Relaxed structures from a DFT study of Ti on Si's site in SiC (F-43m); neutral

They can include metastable forms, forms that only their symmetry keeps from distorting, and reference structures, such as a clean host or a free molecule. Many lattices were held, and may come from another functional.

A supercell with the defect (32 C, 31 Si and 1 Ti atoms), relaxed in r2SCAN:
64
Lattice="0 8.7081 0 -8.7081 0 0 0 0 8.7081" pbc="T T T"
Si -4.354 0 0
Ti 0 0.001 0
Si -6.517 2.192 0.001
Si -4.354 4.355 0
Si 0 4.355 0
Si -2.191 6.518 0.001
C -3.267 1.09 1.09
C -5.433 3.275 1.089
C -1.09 3.268 1.09
C -7.618 5.441 1.09
C -3.275 5.434 1.089
C -5.44 7.619 1.09
C -7.553 1.155 1.154
C -1.154 7.554 1.154
Si -6.517 0.002 2.191
Si -2.191 -0.001 2.191
Si -8.707 2.192 2.191
Si -4.354 2.18 2.179
Si -6.529 4.354 2.179
Si -2.179 4.355 2.179
Si -4.353 6.53 2.179
Si -0.001 6.518 2.191
C -5.433 1.09 3.275
C -1.09 1.09 3.267
C -7.619 3.275 3.275
C -3.266 3.267 3.266
C -5.442 5.442 3.266
C -1.089 5.434 3.275
C -7.618 7.619 3.267
C -3.275 7.619 3.275
Si -4.354 0 4.354
Si 0 0 4.354
Si -6.529 2.18 4.354
Si -2.179 2.18 4.354
Si -4.354 4.355 4.354
Si 0 4.355 4.354
Si -6.529 6.529 4.354
Si -2.179 6.53 4.354
C -7.618 1.09 5.441
C -3.275 1.09 5.433
C -5.442 3.267 5.442
C -1.089 3.275 5.433
C -7.619 5.434 5.433
C -3.266 5.442 5.442
C -5.433 7.619 5.433
C -1.09 7.619 5.441
Si -6.517 -0.001 6.517
Si -2.191 0.002 6.517
Si -4.353 2.18 6.529
Si -0.001 2.192 6.517
Si -6.529 4.355 6.529
Si -2.179 4.354 6.529
Si -8.707 6.518 6.517
Si -4.354 6.529 6.529
C -5.44 1.09 7.618
C -1.154 1.155 7.554
C -7.618 3.268 7.618
C -3.275 3.275 7.619
C -5.433 5.434 7.619
C -1.09 5.441 7.618
C -7.554 7.554 7.554
C -3.267 7.619 7.618
Si -2.191 2.192 8.707
Si -6.517 6.518 8.707

A supercell with the defect (108 C, 107 Si and 1 Ti atoms), relaxed in r2SCAN:
216
Lattice="0 13.0622 0 -13.0622 0 0 0 0 13.0622" pbc="T T T"
Si -8.707 0 0
Si -4.355 0 0
Si -10.868 2.194 0.002
Si -6.531 2.178 0
Si -2.194 2.193 -0.001
Si -8.701 4.361 0
Si -4.361 4.361 0
Si 0 4.355 0
Si -10.884 6.531 0
Si -6.531 6.531 0
Si -2.178 6.531 0
Si -8.701 8.701 0
Si -4.361 8.702 0
Si 0 8.707 0
Si -10.869 10.869 -0.001
Si -6.531 10.884 0
Si -2.193 10.87 0.002
C -7.619 1.089 1.089
C -3.269 1.09 1.09
C -9.783 3.279 1.089
C -5.445 3.267 1.09
C -1.09 3.268 1.09
C -11.973 5.443 1.089
C -7.616 5.446 1.089
C -3.268 5.444 1.09
C -9.795 7.618 1.09
C -5.446 7.616 1.089
C -1.089 7.619 1.089
C -11.972 9.793 1.09
C -7.618 9.795 1.09
C -3.279 9.783 1.089
C -9.794 11.972 1.09
C -5.443 11.973 1.089
C -11.906 1.156 1.158
C -1.155 11.907 1.155
Si -10.869 0.001 2.194
Si -6.531 0 2.178
Si -8.704 2.18 2.179
Si -4.357 2.179 2.179
Si 0.001 2.193 2.194
Si -10.882 4.358 2.179
Si -6.531 4.356 2.178
Si -2.179 4.357 2.179
Si -8.706 6.531 2.178
Si -4.356 6.531 2.178
Si 0 6.531 2.178
Si -10.883 8.705 2.179
Si -6.531 8.707 2.178
Si -2.179 8.705 2.179
Si -8.705 10.883 2.179
Si -4.357 10.883 2.179
Si -0.002 10.87 2.193
Si -2.193 13.061 2.193
C -9.783 1.089 3.28
C -5.444 1.089 3.268
C -1.09 1.09 3.269
C -11.973 3.279 3.28
C -7.618 3.268 3.268
C -3.267 3.266 3.267
C -9.795 5.444 3.268
C -5.443 5.443 3.267
C -1.09 5.444 3.268
C -11.973 7.618 3.268
C -7.619 7.619 3.267
C -3.268 7.618 3.268
C -9.796 9.795 3.267
C -5.444 9.795 3.268
C -1.089 9.783 3.279
C -11.972 11.972 3.269
C -7.618 11.973 3.268
C -3.279 11.973 3.279
Si -8.701 0 4.361
Si -4.361 0 4.361
Si 0 0 4.355
Si -10.882 2.18 4.358
Si -6.531 2.178 4.356
Si -2.179 2.179 4.357
Si -8.707 4.355 4.355
Si -4.355 4.355 4.355
Si 0 4.361 4.361
Si -10.884 6.531 4.356
Si -6.531 6.531 4.355
Si -2.178 6.531 4.356
Si -8.707 8.707 4.355
Si -4.355 8.707 4.355
Si 0 8.702 4.361
Si -10.883 10.883 4.357
Si -6.531 10.884 4.356
Si -2.179 10.883 4.357
C -11.973 1.089 5.443
C -7.616 1.089 5.446
C -3.268 1.089 5.444
C -9.795 3.268 5.444
C -5.443 3.267 5.443
C -1.09 3.267 5.445
C -11.973 5.446 5.446
C -7.619 5.443 5.443
C -3.267 5.443 5.443
C -9.796 7.619 5.443
C -5.443 7.619 5.443
C -1.089 7.616 5.446
C -11.973 9.795 5.444
C -7.619 9.795 5.443
C -3.268 9.795 5.444
C -9.795 11.973 5.445
C -5.446 11.973 5.446
C -1.089 11.973 5.443
Si -10.884 0 6.531
Si -6.531 0 6.531
Si -2.178 0 6.531
Si -8.706 2.178 6.531
Si -4.356 2.178 6.531
Si 0 2.178 6.531
Si -10.884 4.356 6.531
Si -6.531 4.355 6.531
Si -2.178 4.356 6.531
Si -8.707 6.531 6.531
Si -4.355 6.531 6.531
Si 0 6.531 6.531
Si -10.884 8.707 6.531
Si -6.531 8.707 6.531
Si -2.178 8.707 6.531
Si -8.706 10.884 6.531
Si -4.356 10.884 6.531
Si 0 10.884 6.531
C -9.795 1.089 7.618
C -5.446 1.089 7.616
C -1.089 1.089 7.619
C -11.973 3.267 7.618
C -7.619 3.267 7.619
C -3.268 3.268 7.618
C -9.796 5.443 7.619
C -5.443 5.443 7.619
C -1.089 5.446 7.616
C -11.973 7.616 7.616
C -7.619 7.619 7.619
C -3.267 7.619 7.619
C -9.795 9.794 7.618
C -5.443 9.795 7.619
C -1.09 9.795 7.618
C -11.973 11.973 7.619
C -7.616 11.973 7.616
C -3.268 11.973 7.618
Si -8.701 0 8.701
Si -4.361 0 8.701
Si 0 0 8.707
Si -10.883 2.179 8.705
Si -6.531 2.178 8.706
Si -2.179 2.18 8.704
Si -8.707 4.355 8.707
Si -4.355 4.355 8.707
Si 0 4.361 8.701
Si -10.884 6.531 8.706
Si -6.531 6.531 8.707
Si -2.178 6.531 8.706
Si -8.707 8.707 8.707
Si -4.355 8.707 8.707
Si 0 8.701 8.701
Si -10.882 10.883 8.704
Si -6.531 10.884 8.706
Si -2.179 10.883 8.705
C -11.972 1.09 9.794
C -7.618 1.089 9.795
C -3.28 1.089 9.783
C -9.796 3.266 9.796
C -5.444 3.268 9.795
C -1.089 3.279 9.783
C -11.973 5.444 9.795
C -7.619 5.443 9.796
C -3.268 5.444 9.795
C -9.795 7.618 9.795
C -5.443 7.619 9.796
C -1.09 7.618 9.795
C -11.973 9.783 9.783
C -7.618 9.794 9.795
C -3.267 9.795 9.796
C -9.783 11.973 9.783
C -5.445 11.973 9.795
C -1.09 11.972 9.794
Si -6.531 0 10.884
Si -2.194 0.001 10.869
Si -8.705 2.179 10.883
Si -4.358 2.18 10.882
Si -0.002 2.194 10.868
Si -10.883 4.357 10.883
Si -6.531 4.356 10.884
Si -2.179 4.358 10.882
Si -8.706 6.531 10.884
Si -4.356 6.531 10.884
Si 0 6.531 10.884
Si -10.882 8.705 10.882
Si -6.531 8.707 10.884
Si -2.179 8.705 10.883
Si -8.704 10.883 10.882
Si -4.357 10.883 10.883
Si 0.001 10.869 10.869
Si -10.868 13.061 10.868
C -1.158 1.156 11.906
C -11.906 11.905 11.906
C -9.794 1.09 11.972
C -5.443 1.089 11.973
C -11.972 3.268 11.972
C -7.618 3.267 11.973
C -3.28 3.279 11.973
C -9.795 5.444 11.973
C -5.446 5.446 11.973
C -1.089 5.443 11.973
C -11.973 7.619 11.973
C -7.616 7.616 11.973
C -3.268 7.618 11.973
C -9.783 9.783 11.973
C -5.444 9.795 11.973
C -1.09 9.793 11.972
C -7.619 11.973 11.973
C -3.269 11.972 11.972
Ti -13.06 0.002 13.06

A supercell with the defect (32 C, 31 Si and 1 Ti atoms), relaxed in HSE06 with r2SCAN's correction to the forces for the k-mesh:
64
Lattice="0 8.6873 0 -8.6873 0 0 0 0 8.6873" pbc="T T T"
Ti 0.001 0.001 -0.001
Si -6.5 2.187 0
Si -2.185 6.502 0
C -7.539 1.148 1.149
C -3.261 1.086 1.088
C -5.422 3.266 1.087
C -1.088 3.259 1.088
C -7.601 5.427 1.088
C -3.268 5.419 1.087
C -5.428 7.599 1.088
C -1.15 7.537 1.15
Si -6.5 0.002 2.185
Si -2.185 0 2.185
Si -8.686 2.187 2.185
Si -4.343 2.175 2.173
Si -6.513 4.344 2.173
Si -2.173 4.345 2.173
Si -4.342 6.514 2.173
Si 0 6.502 2.185
C -5.422 1.086 3.268
C -1.088 1.086 3.261
C -7.602 3.266 3.268
C -3.259 3.258 3.259
C -5.43 5.428 3.259
C -1.087 5.419 3.268
C -7.601 7.599 3.261
C -3.268 7.6 3.268
Si -8.686 0.001 4.343
Si -4.343 0.001 4.343
Si -6.513 2.175 4.342
Si -2.173 2.175 4.343
Si -8.686 4.345 4.343
Si -4.343 4.345 4.343
Si -6.513 6.514 4.343
Si -2.173 6.514 4.342
C -7.601 1.086 5.428
C -3.268 1.086 5.422
C -5.43 3.258 5.43
C -1.087 3.266 5.422
C -7.602 5.42 5.422
C -3.259 5.428 5.43
C -5.422 7.6 5.422
C -1.088 7.599 5.428
Si -6.5 0 6.5
Si -2.185 0.002 6.5
Si -4.342 2.175 6.513
Si 0 2.187 6.5
Si -6.513 4.345 6.513
Si -2.173 4.344 6.513
Si -8.686 6.502 6.5
Si -4.343 6.514 6.513
C -1.149 1.148 7.539
C -7.54 7.538 7.54
C -5.428 1.086 7.601
C -7.601 3.259 7.601
C -3.268 3.266 7.602
C -5.422 5.42 7.602
C -1.088 5.427 7.601
C -3.261 7.599 7.601
Si -4.343 0.001 8.686
Si -2.185 2.187 8.686
Si -8.686 4.345 8.686
Si -4.343 4.345 8.686
Si -6.5 6.502 8.686

A supercell with the defect (32 C, 31 Si and 1 Ti atoms), relaxed in PBEsol with r2SCAN's correction to the forces for the k-mesh:
64
Lattice="0 8.7165 0 -8.7165 0 0 0 0 8.7165" pbc="T T T"
Si -4.357 0.001 -0.001
Si -2.192 2.193 0
Si 0.001 4.359 -0.001
Si -6.523 6.525 0
C -3.272 1.09 1.092
C -5.44 3.276 1.091
C -1.092 3.27 1.092
C -7.626 5.444 1.092
C -3.278 5.439 1.091
C -5.446 7.625 1.092
C -7.566 1.15 1.154
C -1.151 7.565 1.151
Si -6.523 0 2.192
Si -2.191 0.002 2.191
Si -4.358 2.182 2.18
Si 0 2.193 2.192
Si -6.535 4.358 2.18
Si -2.18 4.36 2.18
Si -8.715 6.526 2.191
Si -4.356 6.536 2.18
C -5.44 1.089 3.278
C -1.092 1.09 3.272
C -7.628 3.276 3.278
C -3.27 3.269 3.27
C -5.448 5.446 3.27
C -1.091 5.439 3.278
C -7.626 7.625 3.272
C -3.278 7.626 3.278
Si -4.357 0.001 4.357
Si 0.001 0.001 4.357
Si -6.535 2.182 4.356
Si -2.18 2.182 4.358
Si -8.716 4.359 4.357
Si -4.357 4.359 4.357
Si -6.535 6.536 4.358
Si -2.18 6.536 4.356
C -7.627 1.09 5.446
C -3.278 1.089 5.44
C -5.448 3.269 5.448
C -1.091 3.276 5.44
C -7.628 5.438 5.44
C -3.27 5.446 5.448
C -5.44 7.625 5.44
C -1.092 7.625 5.446
Si -6.523 0.002 6.523
Si -2.192 0 6.523
Si -8.715 2.193 6.523
Si -4.356 2.182 6.535
Si -6.535 4.36 6.535
Si -2.18 4.358 6.535
Si -4.358 6.536 6.535
Si 0 6.525 6.523
C -5.446 1.09 7.627
C -1.154 1.15 7.566
C -7.627 3.27 7.627
C -3.278 3.276 7.628
C -5.44 5.438 7.628
C -1.092 5.444 7.626
C -7.566 7.563 7.566
C -3.272 7.625 7.626
Ti -8.714 0.003 8.714
Si -6.523 2.193 8.715
Si -4.357 4.359 8.716
Si -2.191 6.526 8.715
